Relaxed structures from a DFT study of Cl on F's site in AlF3 (R-3c)

They can include metastable forms and reference structures, such as a clean host or a free molecule. Learned potentials proposed many of the starting structures, and made any amorphous part.

A periodic cell (16 Al, 1 Cl and 47 F atoms, charge +4), relaxed in HSE06:
64
Lattice="-4.884 -8.4593 0 -9.768 0 0 -4.884 -2.8198 -8.323" pbc="T T T"
F -14.232 -9.721 -7.473
F -11.537 -5.743 -7.457
F -11.372 -8.219 -7.368
F -13.579 -7.073 -7.314
F -7.072 -5.619 -7.314
F -6.274 -3.208 -7.281
F -11.293 -3.072 -7.257
F -16.013 -8.029 -7.183
F -8.752 -7.554 -7.219
F -8.77 -3.698 -7.25
F -9.311 -9.949 -7.069
F -13.543 -3.954 -7.106
Al -14.449 -8.241 -6.4
Cl -16.91 -10.378 -6.278
Al -10.012 -8.41 -6.337
Al -12.306 -4.832 -6.273
Al -7.337 -4.235 -6.222
F -15.568 -10.227 -5.458
F -13.235 -8.876 -5.323
F -10.198 -7.03 -5.26
F -5.881 -4.733 -5.287
F -8.455 -5.223 -5.223
F -10.986 -4.528 -5.214
F -7.634 -2.826 -5.182
F -10.73 -9.442 -5.109
F -15.064 -7.222 -5.077
F -13.235 -5.612 -5.118
F -7.81 -9.186 -5.016
Al -9.774 -5.666 -4.13
Al -4.948 -5.67 -4.091
Al -7.365 -1.429 -4.134
F -4.461 -4.107 -3.286
Al -2.562 -1.153 -3.29
F -8.672 -6.786 -3.192
F -8.908 -1.782 -3.243
F -11.973 -8.465 -3.116
F -11.206 -6.053 -3.15
F -6.376 -5.774 -3.068
F -9.445 -4.249 -3.111
F -11.344 -2.485 -3.076
F -6.545 -8.24 -3.032
F -6.42 -2.459 -3.01
F -4.129 -1.596 -3.003
F -13.749 -6.634 -2.933
Al -12.237 -7.058 -2.063
Al -9.741 -2.837 -2.066
Al -7.251 -6.868 -2.045
Al -4.995 -2.899 -2.047
F -8.16 -8.249 -1.242
F -10.718 -7.5 -1.122
F -5.877 -4.11 -1.13
F -3.501 -3.234 -1.102
F -8.256 -3.085 -1.121
F -10.168 -1.365 -1.078
F -12.499 -5.683 -0.951
F -7.972 -5.635 -1.042
F -10.755 -3.82 -0.98
F -13.191 -8.095 -0.869
F -5.89 -7.229 -0.902
F -5.296 -1.483 -0.886
Al -9.553 -8.415 -0.187
Al -7.33 -4.249 -0.172
Al -4.923 -8.456 -0.001
Al -2.457 -4.218 0

A periodic cell (16 Al, 1 Cl and 47 F atoms, charge +4), relaxed in DD-RSH-CAM:
64
Lattice="-4.884 -8.4593 0 -9.768 0 0 -4.884 -2.8198 -8.323" pbc="T T T"
Al -7.341 -7.04 -8.315
F -14.337 -9.693 -7.495
F -11.613 -5.714 -7.496
F -11.302 -8.128 -7.377
F -8.696 -7.677 -7.261
F -13.521 -7.124 -7.275
F -7.24 -5.638 -7.279
F -6.2 -3.367 -7.305
F -11.216 -3.049 -7.259
F -15.979 -7.946 -7.155
F -8.7 -3.568 -7.25
F -9.445 -9.973 -7.06
F -13.458 -3.9 -7.1
Al -14.449 -8.234 -6.39
Cl -16.829 -10.459 -6.337
Al -9.982 -8.417 -6.349
Al -12.371 -4.9 -6.271
Al -7.339 -4.232 -6.222
F -15.573 -10.273 -5.494
F -13.293 -8.974 -5.346
F -10.047 -7.01 -5.306
F -5.969 -4.855 -5.265
F -11.058 -4.6 -5.25
F -8.531 -5.058 -5.196
F -7.46 -2.81 -5.198
F -10.777 -9.315 -5.088
F -13.329 -5.562 -5.115
F -7.8 -9.304 -5.038
F -14.995 -7.255 -5.036
Al -9.78 -5.66 -4.135
Al -4.975 -5.676 -4.061
Al -7.354 -1.423 -4.137
Al -2.553 -1.163 -3.373
F -4.571 -4.1 -3.291
F -8.838 -1.915 -3.268
F -8.645 -6.668 -3.185
F -11.18 -6.179 -3.213
F -12.127 -8.464 -3.11
F -9.61 -4.268 -3.076
F -11.273 -2.397 -3.059
F -6.653 -8.224 -3.038
F -6.334 -5.831 -3.01
F -6.352 -2.331 -2.988
F -13.709 -6.537 -2.911
F -4.041 -1.66 -2.938
Al -12.234 -7.053 -2.065
Al -9.747 -2.829 -2.06
Al -7.275 -6.871 -2.037
Al -4.985 -2.889 -2.035
F -8.225 -8.159 -1.254
F -5.937 -4.031 -1.156
F -10.758 -7.596 -1.145
F -3.551 -3.353 -1.099
F -8.313 -3.186 -1.123
F -10.02 -1.322 -1.111
F -12.328 -5.666 -0.977
F -7.904 -5.651 -1
F -5.952 -7.304 -0.903
F -10.806 -3.677 -0.93
F -13.22 -7.965 -0.826
F -5.191 -1.491 -0.847
Al -9.543 -8.396 -0.2
Al -7.324 -4.252 -0.17
Al -4.929 -8.429 -0.004

A periodic cell (16 Al, 1 Cl and 47 F atoms, charge +3, net moment 1 μB), relaxed in DD-RSH-CAM:
64
Lattice="-4.884 -8.4593 0 -9.768 0 0 -4.884 -2.8198 -8.323" pbc="T T T"
Al -7.32 -7.037 -8.306
F -11.644 -5.709 -7.471
F -14.364 -9.771 -7.403
F -11.153 -8.082 -7.34
F -8.653 -7.706 -7.291
F -6.245 -3.406 -7.35
F -15.933 -7.887 -7.194
F -13.476 -7.306 -7.182
F -7.253 -5.651 -7.245
F -8.733 -3.634 -7.218
F -11.194 -3.059 -7.22
F -9.569 -9.996 -7.138
F -13.482 -3.955 -7.061
Cl -16.994 -10.352 -6.742
Al -14.534 -8.358 -6.257
Al -9.846 -8.447 -6.236
Al -12.376 -4.916 -6.22
Al -7.34 -4.244 -6.204
F -10.035 -6.969 -5.298
F -5.943 -4.834 -5.26
F -15.748 -9.604 -5.211
F -8.306 -9.057 -5.201
F -13.278 -8.978 -5.246
F -11.051 -4.597 -5.22
F -7.44 -2.81 -5.209
F -10.823 -9.292 -5.079
F -13.303 -5.595 -5.057
F -8.508 -5.051 -5.144
F -15.005 -7.211 -5
Al -9.794 -5.654 -4.122
Al -7.324 -1.43 -4.124
Al -4.983 -5.697 -4.041
Al -7.285 -9.655 -3.887
F -4.544 -4.153 -3.27
F -11.204 -6.187 -3.209
F -8.731 -1.98 -3.204
F -6.807 -8.25 -3.142
F -8.709 -6.643 -3.136
F -9.622 -4.29 -3.05
F -11.188 -2.357 -3.113
F -3.778 -1.782 -3.065
F -12.109 -8.489 -3.048
F -6.362 -5.856 -3.026
F -6.228 -2.303 -3.048
F -13.721 -6.573 -2.877
Al -12.232 -7.065 -2.053
Al -7.309 -6.93 -2.078
Al -4.882 -2.859 -2.082
Al -9.756 -2.838 -2.065
F -8.218 -8.125 -1.177
F -5.949 -3.936 -1.17
F -10.77 -7.595 -1.089
F -3.539 -3.375 -1.076
F -9.977 -1.345 -1.111
F -5.934 -7.365 -1.016
F -12.312 -5.676 -0.978
F -7.819 -5.698 -0.971
F -8.368 -3.274 -1.048
F -10.835 -3.657 -0.945
F -5.12 -1.465 -0.923
F -13.217 -7.986 -0.794
Al -9.526 -8.408 -0.167
Al -7.289 -4.301 -0.114
Al -4.984 -8.446 -0.042

A periodic cell (16 Al, 1 Cl and 47 F atoms, charge +1, net moment 1 μB), relaxed in DD-RSH-CAM:
64
Lattice="-4.884 -8.4593 0 -9.768 0 0 -4.884 -2.8198 -8.323" pbc="T T T"
Al -9.775 -2.822 -8.313
F -13.509 -3.965 -7.503
F -11.104 -8.111 -7.38
F -11.73 -5.774 -7.373
F -14.4 -9.873 -7.274
F -15.993 -7.981 -7.287
F -8.677 -7.541 -7.283
F -7.062 -5.642 -7.279
F -8.664 -3.735 -7.289
F -6.177 -3.317 -7.258
F -9.377 -9.947 -7.181
F -13.536 -7.507 -7.231
F -11.159 -3.291 -7.221
Al -12.183 -4.464 -6.42
Al -9.778 -8.426 -6.25
Al -14.666 -8.468 -6.234
Al -7.321 -4.232 -6.243
F -10.118 -6.986 -5.269
F -13.293 -5.353 -5.334
F -15.837 -9.448 -5.225
F -10.846 -9.371 -5.21
F -13.335 -8.958 -5.183
F -8.449 -5.141 -5.22
F -5.963 -4.727 -5.192
F -10.952 -4.65 -5.18
Cl -13.37 -2.818 -5.202
F -7.552 -2.819 -5.202
F -8.409 -8.744 -5.069
F -14.999 -7.111 -5.135
Al -12.206 -9.866 -4.16
Al -14.661 -5.672 -4.154
Al -9.782 -5.63 -4.17
Al -7.299 -9.635 -3.984
F -8.653 -6.594 -3.173
F -4.494 -4.151 -3.222
F -11.159 -2.349 -3.184
F -11.946 -8.456 -3.124
F -13.559 -6.556 -3.122
F -11.11 -6.117 -3.117
F -9.515 -4.226 -3.129
F -6.176 -2.321 -3.146
F -8.666 -1.903 -3.117
F -6.846 -8.327 -3.029
F -6.219 -5.989 -3.024
F -3.741 -1.675 -2.901
Al -12.204 -7.047 -2.08
Al -9.775 -2.817 -2.09
Al -7.332 -6.98 -2.032
Al -4.886 -2.805 -2.046
F -5.995 -3.865 -1.159
F -13.322 -7.968 -1.059
F -8.431 -8.005 -1.071
F -10.871 -3.737 -1.06
F -10.117 -1.363 -1.134
F -10.872 -7.541 -1.019
F -12.474 -5.639 -1.041
F -7.755 -5.638 -1.042
F -8.43 -3.272 -1.01
F -3.556 -3.31 -1.02
F -5.994 -7.413 -0.922
F -5.233 -1.456 -0.948
Al -7.332 -4.298 -0.05
Al -12.204 -4.231 0
Al -9.77 -0.014 -0.035

A periodic cell (16 Al, 1 Cl and 47 F atoms), relaxed in DD-RSH-CAM:
64
Lattice="-4.884 -8.4593 0 -9.768 0 0 -4.884 -2.8198 -8.323" pbc="T T T"
Al -9.781 -2.833 -8.311
F -13.544 -3.963 -7.501
F -14.401 -9.876 -7.271
F -9.448 -9.872 -7.284
F -11.124 -8.062 -7.333
F -16.008 -7.99 -7.289
F -13.563 -7.512 -7.252
F -8.686 -7.511 -7.29
F -11.799 -5.728 -7.342
F -7.046 -5.643 -7.277
F -8.659 -3.745 -7.284
F -11.141 -3.31 -7.261
F -6.193 -3.305 -7.262
Al -12.217 -4.39 -6.353
Al -14.671 -8.466 -6.226
Al -9.761 -8.437 -6.245
Al -7.311 -4.233 -6.24
F -10.125 -6.995 -5.259
F -13.295 -5.409 -5.32
F -15.788 -9.422 -5.209
F -10.836 -9.378 -5.205
F -13.31 -8.94 -5.192
F -8.426 -5.157 -5.211
F -10.904 -4.675 -5.194
F -5.953 -4.719 -5.199
Cl -13.161 -2.819 -5.202
F -7.563 -2.819 -5.203
F -8.412 -8.688 -5.083
F -15.009 -7.101 -5.147
Al -12.195 -9.865 -4.164
Al -14.645 -5.661 -4.159
Al -9.787 -5.632 -4.178
Al -7.334 -9.708 -4.051
F -8.679 -6.587 -3.153
F -11.93 -8.457 -3.125
F -6.916 -8.372 -3.061
F -13.57 -6.588 -3.114
F -11.124 -6.109 -3.116
F -6.24 -6.037 -3.071
F -9.516 -4.223 -3.131
F -4.563 -4.227 -3.12
F -11.141 -2.329 -3.143
F -6.193 -2.335 -3.143
F -8.659 -1.895 -3.121
F -3.776 -1.676 -2.903
Al -12.207 -7.049 -2.08
Al -7.333 -7.007 -2.054
Al -9.781 -2.806 -2.093
Al -4.877 -2.811 -2.061
F -13.306 -7.983 -1.061
F -8.432 -7.996 -1.054
F -5.991 -3.823 -1.109
F -10.106 -1.364 -1.12
F -10.863 -7.531 -1.031
F -5.991 -7.455 -0.971
F -12.476 -5.638 -1.041
F -7.699 -5.638 -1.041
F -10.863 -3.745 -1.049
F -8.432 -3.281 -1.026
F -3.538 -3.294 -1.019
F -5.223 -1.453 -0.962
Al -7.333 -4.271 -0.027
Al -12.207 -4.229 -0.001
Al -9.761 -0.008 -0.02

A periodic cell (16 Al and 48 F atoms), relaxed in DD-RSH-CAM:
64
Lattice="-4.884 -8.4593 0 -9.768 0 0 -4.884 -2.8198 -8.323" pbc="T T T"
Al -14.64 -2.819 -8.322
F -14.395 -9.862 -7.293
F -9.495 -9.869 -7.281
F -16.009 -7.973 -7.256
F -11.12 -7.987 -7.273
F -13.565 -7.517 -7.291
F -8.683 -7.52 -7.296
F -11.94 -5.641 -7.285
F -7.071 -5.632 -7.291
F -13.564 -3.759 -7.269
F -8.682 -3.744 -7.26
F -11.124 -3.293 -7.297
F -6.238 -3.291 -7.296
Al -14.64 -8.459 -6.241
Al -9.755 -8.46 -6.24
Al -12.199 -4.228 -6.24
Al -7.313 -4.229 -6.243
F -15.716 -9.397 -5.186
F -10.83 -9.392 -5.185
F -13.272 -8.943 -5.224
F -8.386 -8.929 -5.216
F -14.889 -7.056 -5.189
F -10.014 -7.048 -5.205
F -13.271 -5.172 -5.19
F -8.39 -5.167 -5.19
F -10.832 -4.702 -5.216
F -5.948 -4.718 -5.225
F -12.459 -2.818 -5.199
F -7.559 -2.825 -5.193
Al -17.083 -9.867 -4.159
Al -14.638 -5.638 -4.162
Al -9.757 -5.64 -4.162
Al -7.313 -1.41 -4.161
F -11.956 -8.455 -3.128
F -7.051 -8.456 -3.122
F -13.566 -6.565 -3.096
F -8.68 -6.578 -3.112
F -11.125 -6.113 -3.136
F -6.237 -6.108 -3.131
F -9.5 -4.231 -3.12
F -4.618 -4.22 -3.133
F -11.123 -2.345 -3.106
F -6.241 -2.337 -3.098
F -8.682 -1.884 -3.137
F -3.797 -1.875 -3.13
Al -7.315 -7.05 -2.081
Al -12.198 -7.049 -2.08
Al -9.757 -2.82 -2.08
Al -4.872 -2.819 -2.081
F -10.833 -7.536 -1.064
F -5.946 -7.517 -1.053
F -8.39 -3.289 -1.053
F -3.507 -3.304 -1.061
F -13.274 -7.988 -1.026
F -8.39 -7.99 -1.028
F -12.444 -5.646 -1.03
F -7.581 -5.64 -1.042
F -10.831 -3.754 -1.024
F -5.948 -3.762 -1.03
F -10.013 -1.407 -1.041
F -5.124 -1.419 -1.028
Al -12.197 -4.229 0
Al -7.316 -4.232 0
Al -4.872 0.001 -0.001

A periodic cell (16 Al, 1 Cl and 47 F atoms, charge +4), relaxed in HSE06:
64
Lattice="-4.884 -8.4593 0 -9.768 0 0 -4.884 -2.8198 -8.323" pbc="T T T"
F -14.229 -9.711 -7.466
F -11.524 -5.739 -7.461
F -11.373 -8.217 -7.369
F -13.568 -7.049 -7.297
F -7.08 -5.624 -7.3
F -6.265 -3.225 -7.286
F -11.268 -3.042 -7.29
F -16.004 -8.024 -7.192
F -8.742 -7.564 -7.223
F -8.767 -3.691 -7.249
F -9.334 -9.95 -7.079
F -13.518 -3.96 -7.061
Al -14.445 -8.232 -6.398
Cl -16.893 -10.398 -6.321
Al -10.008 -8.41 -6.341
Al -12.334 -4.898 -6.249
Al -7.335 -4.234 -6.221
F -15.573 -10.241 -5.466
F -13.229 -8.864 -5.32
F -10.2 -7.015 -5.276
F -5.877 -4.743 -5.283
F -8.463 -5.204 -5.214
F -11.015 -4.513 -5.223
F -7.616 -2.816 -5.193
F -10.721 -9.428 -5.098
F -15.087 -7.239 -5.067
F -13.237 -5.678 -5.081
F -7.825 -9.203 -5.036
Al -9.782 -5.663 -4.129
Al -4.963 -5.684 -4.073
Al -7.357 -1.425 -4.134
F -4.459 -4.12 -3.281
F -8.903 -1.79 -3.255
Al -2.551 -1.163 -3.344
F -8.69 -6.786 -3.194
F -11.226 -6.056 -3.169
F -11.98 -8.469 -3.104
F -6.399 -5.771 -3.066
F -9.459 -4.253 -3.104
F -11.332 -2.484 -3.075
F -6.564 -8.241 -3.036
F -6.407 -2.458 -3.015
F -4.107 -1.605 -2.997
F -13.776 -6.651 -2.904
Al -12.238 -7.057 -2.061
Al -9.738 -2.831 -2.067
Al -7.272 -6.87 -2.044
Al -4.986 -2.896 -2.046
F -8.163 -8.233 -1.228
F -10.706 -7.485 -1.134
F -5.869 -4.111 -1.134
F -3.498 -3.235 -1.097
F -8.249 -3.082 -1.124
F -10.146 -1.352 -1.083
F -12.49 -5.675 -0.958
F -7.98 -5.628 -1.039
F -10.749 -3.802 -0.969
F -5.898 -7.22 -0.911
F -5.295 -1.476 -0.889
F -13.178 -8.085 -0.843
Al -9.554 -8.409 -0.185
Al -7.321 -4.246 -0.176
Al -4.933 -8.436 -0.01
Al -2.452 -4.213 0

A periodic cell (16 Al, 1 Cl and 47 F atoms, charge +3, net moment 1 μB), relaxed in HSE06:
64
Lattice="-4.884 -8.4593 0 -9.768 0 0 -4.884 -2.8198 -8.323" pbc="T T T"
Al -7.319 -7.028 -8.314
F -11.543 -5.738 -7.427
F -14.259 -9.819 -7.334
F -11.234 -8.187 -7.347
F -7.004 -5.618 -7.284
F -8.784 -3.789 -7.251
F -6.301 -3.209 -7.287
F -9.439 -9.934 -7.199
F -15.993 -8.008 -7.226
F -8.742 -7.482 -7.24
F -13.54 -7.247 -7.222
F -11.209 -3.115 -7.202
F -13.535 -4.019 -7.044
Cl -17.088 -10.389 -6.69
Al -14.545 -8.363 -6.257
Al -9.879 -8.402 -6.24
Al -12.328 -4.903 -6.207
Al -7.337 -4.241 -6.2
F -8.236 -8.981 -5.263
F -15.655 -9.631 -5.166
F -13.208 -8.822 -5.214
F -10.236 -6.991 -5.234
F -8.45 -5.238 -5.204
F -5.876 -4.68 -5.234
F -11.009 -4.528 -5.166
F -7.667 -2.816 -5.185
F -10.754 -9.446 -5.126
F -15.125 -7.159 -5.064
F -13.232 -5.683 -5.049
Al -4.974 -5.697 -4.055
Al -9.799 -5.645 -4.111
Al -7.327 -1.417 -4.123
Al -7.228 -9.676 -3.893
F -8.761 -6.764 -3.158
F -4.416 -4.194 -3.234
F -3.821 -1.733 -3.151
F -11.889 -8.464 -3.064
F -6.719 -8.284 -3.101
F -11.232 -6.019 -3.104
F -6.42 -5.804 -3.069
F -9.394 -4.253 -3.105
F -11.23 -2.492 -3.129
F -6.284 -2.441 -3.09
F -8.791 -1.789 -3.143
F -13.772 -6.711 -2.913
Al -7.326 -6.929 -2.086
Al -4.871 -2.856 -2.1
Al -9.746 -2.845 -2.066
Al -12.242 -7.063 -2.039
F -8.179 -8.171 -1.138
F -5.882 -4.003 -1.149
F -3.465 -3.217 -1.068
F -10.183 -1.401 -1.055
F -10.757 -7.468 -1.019
F -5.901 -7.265 -1.012
F -7.92 -5.66 -1.023
F -10.768 -3.858 -1.016
F -8.301 -3.143 -1.041
F -5.228 -1.426 -1
F -13.206 -8.148 -0.854
F -12.555 -5.689 -0.94
Al -9.548 -8.421 -0.146
Al -5.009 -8.449 -0.07
Al -7.296 -4.291 -0.122

A periodic cell (16 Al, 1 Cl and 47 F atoms, charge +2), relaxed in HSE06:
64
Lattice="-4.884 -8.4593 0 -9.768 0 0 -4.884 -2.8198 -8.323" pbc="T T T"
F -13.565 -4.128 -7.551
F -11.055 -8.197 -7.38
F -11.569 -5.79 -7.369
F -14.28 -9.878 -7.271
F -16.02 -8.056 -7.326
F -6.942 -5.624 -7.337
F -8.71 -3.825 -7.311
F -8.708 -7.481 -7.209
F -13.527 -7.415 -7.213
F -11.243 -3.207 -7.226
F -6.143 -3.212 -7.219
F -8.851 -10.235 -6.741
Al -12.155 -4.489 -6.429
Al -14.662 -8.46 -6.257
Al -7.347 -4.247 -6.248
Al -9.829 -8.207 -6.094
Cl -3.902 -2.721 -5.378
F -15.868 -9.511 -5.289
F -13.256 -5.37 -5.343
F -8.461 -5.276 -5.285
F -10.815 -9.397 -5.246
F -13.315 -8.859 -5.162
F -10.383 -6.886 -5.168
F -5.973 -4.69 -5.191
F -7.662 -2.813 -5.209
F -15.092 -7.105 -5.15
F -10.942 -4.5 -5.134
F -8.422 -8.583 -4.982
Al -12.238 -9.848 -4.15
Al -14.665 -5.673 -4.171
Al -9.793 -5.569 -4.119
Al -7.277 -9.608 -3.984
F -4.365 -4.061 -3.362
F -11.217 -2.478 -3.275
F -8.687 -6.659 -3.171
F -9.286 -4.191 -3.178
F -6.223 -2.379 -3.176
F -11.835 -8.419 -3.13
F -13.596 -6.615 -3.124
F -8.744 -1.764 -3.082
F -6.695 -8.331 -3.01
F -11.148 -5.932 -3.015
F -6.232 -5.912 -2.999
F -3.764 -1.619 -2.951
Al -12.209 -7.027 -2.065
Al -9.784 -2.88 -2.14
Al -4.885 -2.789 -2.069
Al -7.315 -6.981 -2.024
F -5.937 -3.949 -1.2
F -10.372 -1.492 -1.183
F -8.364 -8.096 -1.08
F -10.833 -3.918 -1.142
F -13.306 -8.096 -1.035
F -10.839 -7.442 -1.004
F -12.67 -5.682 -0.974
F -7.83 -5.662 -1.009
F -8.388 -3.203 -1.02
F -3.516 -3.243 -1.036
F -5.326 -1.444 -0.975
F -5.906 -7.377 -0.868
Al -9.819 -0.232 -0.172
Al -7.306 -4.298 -0.064
Al -9.777 -8.452 0
Al -12.2 -4.241 -0.022

A periodic cell (16 Al, 1 Cl and 47 F atoms, charge +2), relaxed in r2SCAN:
64
Lattice="-4.884 -8.4593 0 -9.768 0 0 -4.884 -2.8198 -8.323" pbc="T T T"
F -13.569 -4.129 -7.547
F -11.062 -8.199 -7.377
F -11.563 -5.782 -7.367
F -14.268 -9.876 -7.271
F -16.025 -8.066 -7.329
F -6.93 -5.623 -7.335
F -8.718 -3.837 -7.311
F -8.705 -7.476 -7.207
F -13.534 -7.398 -7.213
F -11.246 -3.189 -7.225
F -6.142 -3.202 -7.207
F -8.845 -10.223 -6.759
Al -12.155 -4.477 -6.421
Al -14.659 -8.457 -6.257
Al -7.348 -4.246 -6.247
Al -9.831 -8.214 -6.094
Cl -3.888 -2.727 -5.356
F -15.854 -9.516 -5.284
F -13.25 -5.373 -5.33
F -8.456 -5.291 -5.289
F -10.809 -9.415 -5.246
F -13.303 -8.847 -5.164
F -15.111 -7.105 -5.157
F -10.393 -6.89 -5.168
F -5.966 -4.677 -5.189
F -7.679 -2.817 -5.205
F -10.928 -4.49 -5.136
F -8.417 -8.583 -4.987
Al -12.237 -9.851 -4.152
Al -14.668 -5.681 -4.174
Al -9.795 -5.574 -4.123
Al -7.277 -9.616 -3.988
F -4.361 -4.066 -3.356
F -11.221 -2.489 -3.273
F -8.697 -6.668 -3.168
F -9.275 -4.196 -3.177
F -6.231 -2.396 -3.175
F -11.826 -8.423 -3.13
F -13.607 -6.629 -3.123
F -8.751 -1.76 -3.085
F -6.689 -8.333 -3.015
F -11.161 -5.925 -3.024
F -6.248 -5.904 -3.011
F -3.777 -1.617 -2.958
Al -12.211 -7.028 -2.067
Al -9.786 -2.879 -2.14
Al -4.887 -2.783 -2.063
Al -7.316 -6.984 -2.027
F -5.925 -3.956 -1.19
F -10.832 -3.931 -1.151
F -10.377 -1.494 -1.179
F -8.355 -8.105 -1.076
F -13.299 -8.104 -1.038
F -10.833 -7.426 -1.001
F -12.68 -5.68 -0.979
F -7.835 -5.659 -1.01
F -8.383 -3.194 -1.022
F -3.51 -3.228 -1.033
F -5.346 -1.436 -0.978
F -5.899 -7.371 -0.877
Al -9.821 -0.229 -0.169
Al -7.305 -4.292 -0.06
Al -9.776 -8.451 0.001
Al -12.2 -4.238 -0.023

A periodic cell (16 Al, 1 Cl and 47 F atoms, charge +2), relaxed in DD-RSH-CAM:
64
Lattice="-4.884 -8.4593 0 -9.768 0 0 -4.884 -2.8198 -8.323" pbc="T T T"
F -13.46 -3.968 -7.574
F -14.542 -9.776 -7.424
F -10.977 -8.13 -7.412
F -11.67 -5.797 -7.364
F -8.589 -7.795 -7.283
F -7.351 -5.616 -7.315
F -6.085 -3.454 -7.329
F -15.908 -7.743 -7.219
F -13.42 -7.544 -7.156
F -8.61 -3.519 -7.215
F -11.147 -3.297 -7.189
F -9.191 -10.209 -6.653
Al -12.155 -4.487 -6.429
Al -14.659 -8.471 -6.249
Al -7.332 -4.228 -6.245
Al -9.781 -8.239 -6.126
F -10.076 -6.761 -5.39
F -13.321 -5.266 -5.374
F -15.961 -9.433 -5.326
F -6.027 -4.942 -5.283
Cl -4.215 -2.697 -5.347
F -13.418 -9.182 -5.247
F -8.516 -4.931 -5.154
F -7.242 -2.804 -5.219
F -10.909 -9.119 -5.149
F -11.028 -4.567 -5.091
F -14.846 -7.206 -5.011
F -8.472 -8.667 -4.932
Al -12.223 -9.865 -4.156
Al -14.656 -5.677 -4.163
Al -9.786 -5.58 -4.138
Al -7.27 -9.608 -3.973
F -4.573 -4.02 -3.417
F -11.111 -2.385 -3.314
F -8.588 -6.584 -3.244
F -11.066 -6.276 -3.175
F -8.609 -2.128 -3.192
F -12.263 -8.451 -3.124
F -6.117 -2.118 -3.088
F -6.774 -8.334 -2.999
F -13.514 -6.346 -3.03
F -6.174 -5.994 -2.985
F -9.572 -4.349 -2.97
F -3.648 -1.757 -2.914
Al -12.205 -7.045 -2.076
Al -9.772 -2.88 -2.126
Al -4.877 -2.811 -2.06
Al -7.324 -6.976 -2.038
F -10.069 -1.341 -1.367
F -6.054 -3.847 -1.236
F -8.447 -8.003 -1.126
F -10.918 -7.763 -1.127
F -3.628 -3.54 -1.092
F -12.203 -5.678 -0.99
F -7.752 -5.655 -1.024
F -10.937 -3.574 -1.028
F -13.382 -7.805 -0.932
F -8.476 -3.287 -0.949
F -6.012 -7.454 -0.838
F -5.076 -1.549 -0.843
Al -9.791 -0.186 -0.189
Al -7.31 -4.31 -0.052
Al -9.769 -8.459 -0.009
Al -12.198 -4.238 -0.002

A periodic cell (16 Al, 1 Cl and 47 F atoms, charge +2), relaxed in r2SCAN:
64
Lattice="-4.884 -8.4593 0 -9.768 0 0 -4.884 -2.8198 -8.323" pbc="T T T"
Al -14.664 -11.26 -8.313
F -13.583 -4.137 -7.506
F -11.076 -8.214 -7.369
F -11.557 -5.776 -7.375
F -14.268 -9.869 -7.28
F -16.043 -8.063 -7.308
F -6.972 -5.62 -7.349
F -8.765 -3.837 -7.27
F -8.72 -7.487 -7.242
F -13.552 -7.402 -7.242
F -11.272 -3.165 -7.223
F -6.205 -3.209 -7.25
F -8.964 -10.227 -6.75
Al -12.153 -4.478 -6.419
Al -14.661 -8.467 -6.265
Al -7.361 -4.25 -6.253
Al -9.806 -8.262 -6.115
F -15.832 -9.549 -5.27
F -13.219 -5.417 -5.326
F -8.425 -5.293 -5.255
Cl -4.027 -2.778 -5.294
F -10.818 -9.393 -5.204
F -13.292 -8.854 -5.19
F -10.338 -6.905 -5.196
F -5.946 -4.711 -5.24
F -10.912 -4.489 -5.151
F -7.657 -2.831 -5.191
F -15.107 -7.134 -5.149
F -8.386 -8.597 -5.009
Al -12.246 -9.851 -4.151
Al -14.662 -5.706 -4.207
Al -9.79 -5.588 -4.127
Al -7.276 -9.62 -3.988
F -4.317 -3.983 -3.473
F -9.305 -4.207 -3.163
F -11.247 -2.488 -3.238
F -11.871 -8.429 -3.116
F -8.704 -6.681 -3.148
F -13.631 -6.601 -3.089
F -11.178 -5.944 -3.059
F -6.244 -2.391 -3.147
F -8.771 -1.772 -3.118
F -6.681 -8.328 -3.022
F -6.25 -5.884 -3.039
F -3.785 -1.563 -2.931
Al -12.21 -7.028 -2.059
Al -9.78 -2.872 -2.128
Al -7.301 -6.986 -2.028
Al -4.886 -2.74 -2.047
F -5.886 -3.956 -1.188
F -10.321 -1.468 -1.17
F -10.811 -3.918 -1.12
F -3.489 -3.233 -1.081
F -13.264 -8.088 -0.988
F -8.33 -8.108 -1.046
F -10.8 -7.416 -1.03
F -12.653 -5.67 -0.991
F -7.809 -5.651 -1.023
F -8.349 -3.187 -1.042
F -5.348 -1.425 -0.956
F -5.869 -7.358 -0.894
Al -7.289 -4.29 -0.059
Al -9.799 -0.199 -0.129
Al -12.202 -4.24 -0.025
